Relaxed structures: RhCo4Al5

Films of RhCo4Al5 were cut with (110) or (101) faces. Each has the bulk's composition, and bare surfaces. Indices refer to the conventional cell of the ordered crystal (P4/mmm). On the cubic axes of the simpler crystal in which Co and Rh aren't told apart, (110) is of the type {110} and (101) is of the type {510}. The in-plane lattice was held at the bulk's, and all atoms relaxed.

The (110) surface of RhCo4Al5 (P4/mmm), 8.1 Å film, relaxed in r2SCAN:
40
Lattice="14.2612 0 0 0 4.0459 0 0 0 19.0657" pbc="T T F"
Al 1.554 0 6.395
Al 12.708 0 6.395
Al 4.347 0 6.456
Al 7.131 0 6.456
Al 9.915 0 6.456
Rh 0 2.023 6.46
Co 2.959 2.023 6.593
Co 5.734 2.023 6.623
Co 8.527 2.023 6.623
Co 11.302 2.023 6.593
Rh 0 0 8.515
Co 2.91 0 8.545
Co 11.351 0 8.545
Al 1.519 2.023 8.483
Al 4.32 2.023 8.533
Al 7.131 2.023 8.535
Al 9.942 2.023 8.533
Al 12.743 2.023 8.483
Co 5.726 0 8.553
Co 8.535 0 8.553
Al 4.32 0 10.533
Al 7.131 0 10.531
Al 9.942 0 10.533
Co 2.91 2.023 10.521
Co 5.726 2.023 10.513
Co 8.535 2.023 10.513
Co 11.351 2.023 10.521
Al 1.519 0 10.583
Al 12.743 0 10.583
Rh 0 2.023 10.551
Co 5.734 0 12.443
Co 8.527 0 12.443
Co 2.959 0 12.472
Co 11.302 0 12.472
Rh 0 0 12.605
Al 4.347 2.023 12.609
Al 7.131 2.023 12.61
Al 9.915 2.023 12.609
Al 1.554 2.023 12.671
Al 12.708 2.023 12.671

The (110) surface of RhCo4Al5 (P4/mmm), 8.1 Å film, relaxed in PBEsol:
40
Lattice="14.2347 0 0 0 4.0455 0 0 0 19.0657" pbc="T T F"
Al 1.547 0 6.379
Al 4.338 0 6.434
Al 7.117 0 6.433
Al 9.897 0 6.434
Al 12.687 0 6.379
Rh 0 2.023 6.48
Co 2.956 2.023 6.604
Co 5.723 2.023 6.628
Co 8.512 2.023 6.628
Co 11.279 2.023 6.604
Rh 0 0 8.511
Co 2.905 0 8.534
Co 5.716 0 8.539
Co 8.519 0 8.539
Co 11.329 0 8.534
Al 1.518 2.023 8.497
Al 4.313 2.023 8.546
Al 7.117 2.023 8.546
Al 9.921 2.023 8.546
Al 12.717 2.023 8.497
Al 4.313 0 10.519
Al 7.117 0 10.519
Al 9.921 0 10.519
Co 2.905 2.023 10.532
Co 5.716 2.023 10.527
Co 8.519 2.023 10.527
Co 11.329 2.023 10.532
Al 1.518 0 10.569
Al 12.717 0 10.569
Rh 0 2.023 10.555
Co 5.723 0 12.438
Co 8.512 0 12.438
Co 2.956 0 12.461
Co 11.279 0 12.461
Rh 0 0 12.586
Al 4.338 2.023 12.632
Al 7.117 2.023 12.633
Al 9.897 2.023 12.632
Al 1.547 2.023 12.687
Al 12.687 2.023 12.687

The (101) surface of RhCo4Al5 (P4/mmm), 11.2 Å film, spin-polarized, relaxed in r2SCAN:
40
Lattice="14.5453 0 0 0 2.8609 0 0 0 23.6636" pbc="T T F"
Co 8.616 0 6.548
Al 1.111 1.43 6.501
Co 11.048 0 6.928
Al 3.994 1.43 7.165
Rh 13.957 0 7.507
Al 6.851 1.43 7.627
Co 2.319 0 8.058
Al 9.499 1.43 8.3
Co 5.125 0 8.697
Al 12.189 1.43 8.651
Al 0.619 1.43 9.218
Co 7.829 0 9.391
Al 3.393 1.43 9.822
Co 10.584 0 9.924
Rh 13.399 0 10.396
Al 6.164 1.43 10.439
Co 1.722 0 10.916
Al 8.922 1.43 11.057
Co 4.486 0 11.507
Al 11.637 1.43 11.579
Al 0.091 1.43 12.084
Co 7.242 0 12.157
Al 2.806 1.43 12.606
Co 10.006 0 12.748
Al 5.564 1.43 13.225
Rh 12.875 0 13.268
Co 1.144 0 13.739
Al 8.335 1.43 13.842
Co 3.899 0 14.273
Al 11.109 1.43 14.446
Co 6.604 0 14.966
Al 14.084 1.43 15.012
Al 2.23 1.43 15.363
Co 9.409 0 15.606
Al 4.877 1.43 16.037
Rh 12.317 0 16.156
Al 7.734 1.43 16.499
Co 0.68 0 16.736
Co 3.113 0 17.115
Al 10.617 1.43 17.163

The (101) surface of RhCo4Al5 (P4/mmm), 11.2 Å film, spin-polarized, relaxed in PBEsol:
40
Lattice="14.5193 0 0 0 2.8606 0 0 0 23.6636" pbc="T T F"
Al 1.131 1.43 6.522
Co 8.609 0 6.606
Co 10.979 0 7.058
Al 4.005 1.43 7.173
Rh 13.968 0 7.536
Al 6.841 1.43 7.569
Co 2.346 0 8.087
Al 9.476 1.43 8.305
Al 12.171 1.43 8.623
Co 5.123 0 8.702
Al 0.627 1.43 9.237
Co 7.796 0 9.376
Al 3.407 1.43 9.841
Co 10.562 0 9.942
Rh 13.371 0 10.394
Al 6.149 1.43 10.436
Co 1.729 0 10.916
Al 8.897 1.43 11.044
Co 4.484 0 11.522
Al 11.624 1.43 11.582
Co 7.223 0 12.141
Al 0.083 1.43 12.081
Al 2.81 1.43 12.619
Co 9.978 0 12.748
Al 5.558 1.43 13.227
Rh 12.855 0 13.269
Co 1.145 0 13.721
Al 8.3 1.43 13.823
Co 3.911 0 14.288
Al 11.08 1.43 14.426
Co 6.584 0 14.962
Al 14.056 1.43 15.04
Al 2.231 1.43 15.358
Co 9.361 0 15.577
Rh 12.259 0 16.128
Al 4.867 1.43 16.095
Al 7.702 1.43 16.491
Co 0.729 0 16.606
Co 3.098 0 17.058
Al 10.576 1.43 17.142
